Monoclinic In2Al6N4Sb3As from first principles

This crystal was derived from GaAl3N2Sb2 (Cmm2; itself made from GaAl3N4 by substitution) by replacing 25% of the Sb by As in an ordered pattern, then replacing Ga by In.

PBEsol: plane-wave DFT (VASP), gave the structure
HSE06: hybrid DFT (VASP), at the PBEsol geometry
r2SCAN: meta-GGA DFT (VASP), at the PBEsol geometry

Computing times, on virtual CPUs of a shared Intel Xeon server
Method | k-points | One run
PBEsol (VASP) | 5×5×5 | 3.2 min on 4 CPUs
r2SCAN (VASP) | 5×5×5 | 4.7 min on 6 CPUs
MS-PBEl (VASP) | 5×5×5 | 5 min on 6 CPUs
HSE06 (VASP) | 6×6×6 | 2.2 h on 16 CPUs
One run is the wall time to compute the 16-atom cell from scratch, at fixed geometry with those k-points, plus any analysis of its bands, orbitals and charges, which differs between methods. HSE06 (VASP) takes its exact exchange from every second k-point along each axis.

The cell's proportions changed by 24% as it relaxed. HSE06 tends to make a metal's bands too wide and its moments too large, so a GGA is often nearer to measurement. The density of states is a broadened average over interpolated bands, and can be 20% or more from the value at the Fermi level itself.

Monoclinic, Cm (No. 8), with a = 12.910 Å, b = 8.183 Å, c = 6.328 Å, β = 108.0°
N 4b (0.3651, 0.285, 0.352), 4b (0.3678, 0.205, 0.848)
Al 4b (0.2913, 0.247, 0.051), 4b (0.2911, 0.245, 0.554), 2a (0.4323, 0, 0.904), 2a (0.9160, 0, 0.337)
In 2a (0.9305, 0, 0.918), 2a (0.4649, 0, 0.368)
As 2a (0.6886, 0, 0.547)
Sb 2a (0.1487, 0, 0.926), 2a (0.6475, 0, 0.930), 2a (0.1408, 0, 0.461)

Property | Method and value
Formation energy (eV/atom) | PBEsol gives −0.354
Volume per atom (Å³) | PBEsol gives 19.86
Density of states within 0.4 eV of E_F (states/eV per atom) | PBEsol gives 0.18, HSE06 gives 0.08, r2SCAN gives 0.13

It has no band gap in PBEsol. It has none in HSE06 either. The machine-learned potential SevenNet-0 has no result, as it relaxes the crystal to another structure.